Relaxed structures: AgAlO2

In AgAlO2, one Al atom in 8 was replaced by B or Nb. All runs used one cell of 32 atoms, in which the atoms and the lattice relaxed.

B substituting for Al in AgAlO2 (Pna21), 1 in 8, relaxed in r2SCAN (VASP):
32
Lattice="-5.309 -0.0131 -5.318 5.3241 0.0093 -5.3328 5.3021 -6.921 -0.0099" pbc="T T T"
O 5.994 -5.706 -8.485
O 3.32 -4.638 -8.394
Al 5.019 -4.283 -8.129
Al 2.382 -6.046 -7.926
Ag 2.361 -2.539 -7.906
Ag -0.235 -0.899 -7.896
O 5.208 -3.924 -6.416
O 7.636 -6.476 -6.285
O 2.734 -6.44 -6.25
O -0.103 -3.755 -6.16
O 4.52 -1.263 -5.717
O 1.765 -2.303 -5.582
O -0.518 -1.414 -5.602
Ag 0.231 -6.087 -5.425
Ag 8.26 -4.382 -5.38
Al 5.622 -2.59 -5.355
Ag 2.869 -4.326 -5.303
B 0.314 -2.617 -5.304
Al -2.195 -0.942 -5.273
Al 2.842 -0.914 -5.299
Ag 5.513 -5.952 -5.235
O 0.168 -2.968 -3.863
O 5.466 -2.97 -3.65
O -2.391 -0.513 -3.583
O 2.794 -0.481 -3.605
O 3.333 -4.661 -2.878
O 5.982 -5.668 -2.81
Al 2.318 -6.079 -2.656
Ag 2.35 -2.553 -2.671
Ag -0.161 -0.964 -2.711
Al 5.004 -4.228 -2.531
O 1.98 -2.204 -0.341

B substituting for Al in AgAlO2 (Pna21), 1 in 8, relaxed in PBEsol (VASP):
32
Lattice="-5.2795 -0.0075 -5.3497 5.2862 0.0082 -5.3562 5.2727 -6.8425 -0.0029" pbc="T T T"
O 5.895 -5.675 -8.528
O 3.237 -4.528 -8.429
Al 4.954 -4.22 -8.168
Al 2.324 -5.971 -7.973
Ag 2.322 -2.451 -7.919
Ag -0.27 -0.9 -7.914
O 5.153 -3.896 -6.438
O 2.672 -6.371 -6.289
O 7.579 -6.402 -6.325
O -0.114 -3.719 -6.187
O 4.555 -1.2 -5.747
O 1.8 -2.328 -5.619
O -0.453 -1.365 -5.647
Ag 0.24 -5.951 -5.445
Ag 8.223 -4.411 -5.374
Al 5.62 -2.568 -5.376
Ag 2.904 -4.328 -5.298
B 0.343 -2.589 -5.337
Al -2.15 -0.934 -5.315
Al 2.853 -0.909 -5.338
Ag 5.507 -5.852 -5.222
O 0.182 -2.92 -3.896
O 5.446 -2.91 -3.656
O -2.364 -0.504 -3.62
O 2.794 -0.474 -3.638
O 5.881 -5.639 -2.855
O 3.253 -4.549 -2.908
Al 2.274 -6.004 -2.681
Ag 2.311 -2.458 -2.65
Ag -0.205 -1.011 -2.684
Al 4.941 -4.167 -2.542
O 2.04 -2.256 -0.338

Nb substituting for Al in AgAlO2 (Pna21), 1 in 8, relaxed in r2SCAN (VASP):
32
Lattice="-5.4239 -0.0025 -5.7329 5.3836 -0.0089 -5.6924 5.4078 -6.8557 0.0133" pbc="T T T"
O 3.242 -4.586 -8.77
O 5.952 -5.771 -8.705
Ag 2.33 -2.525 -8.713
Ag -0.253 -1.04 -8.728
Al 2.288 -6.036 -8.515
Al 4.954 -4.358 -8.473
O 0.184 -3.323 -7.403
O 2.445 -6.492 -6.801
O 5.137 -3.912 -6.795
O 7.816 -6.556 -6.736
O 4.802 -1.079 -6.091
Al 5.689 -2.584 -5.815
O -0.759 -1.205 -5.809
Ag 0.274 -5.66 -5.699
Ag 8.692 -4.354 -5.678
O 2.225 -2.349 -5.726
Al -2.503 -0.866 -5.65
Ag 5.814 -5.845 -5.639
Ag 3.044 -4.544 -5.618
Nb 0.384 -2.688 -5.645
Al 3.139 -0.794 -5.597
O 5.32 -3.046 -4.197
O -2.689 -0.446 -3.944
O 2.899 -0.425 -3.891
O 0.172 -2.966 -3.729
O 6.028 -5.714 -3.229
O 3.309 -4.665 -3.037
Al 5.018 -4.289 -3.028
Al 2.276 -6.061 -2.74
Ag 2.468 -2.452 -2.706
Ag -0.43 -0.908 -2.745
O 2.04 -2.332 -0.329

Nb substituting for Al in AgAlO2 (Pna21), 1 in 8, relaxed in PBEsol (VASP):
32
Lattice="-5.4056 -0.019 -5.7192 5.3528 -0.0002 -5.6667 5.3673 -6.7959 0.0147" pbc="T T T"
O 3.158 -4.532 -8.76
O 5.873 -5.758 -8.698
Ag -0.244 -1.055 -8.71
Ag 2.285 -2.485 -8.65
Al 2.221 -6.001 -8.477
Al 4.882 -4.329 -8.464
O 0.214 -3.391 -7.364
O 5.078 -3.897 -6.77
O 2.372 -6.412 -6.744
O 7.743 -6.432 -6.67
O 4.799 -1.03 -6.092
O -0.731 -1.192 -5.85
Al 5.662 -2.558 -5.804
Ag 0.27 -5.625 -5.662
O 2.231 -2.325 -5.724
Ag 5.748 -5.776 -5.604
Ag 3.016 -4.512 -5.567
Ag 8.658 -4.303 -5.632
Nb 0.396 -2.675 -5.644
Al -2.479 -0.869 -5.629
Al 3.136 -0.755 -5.564
O 5.282 -2.981 -4.166
O -2.627 -0.47 -3.906
O 2.901 -0.444 -3.838
O 0.164 -2.946 -3.738
O 5.938 -5.715 -3.254
O 3.228 -4.584 -3.061
Al 4.956 -4.263 -3.031
Al 2.238 -6.013 -2.725
Ag 2.44 -2.398 -2.673
Ag -0.427 -0.959 -2.732
O 2.058 -2.336 -0.337
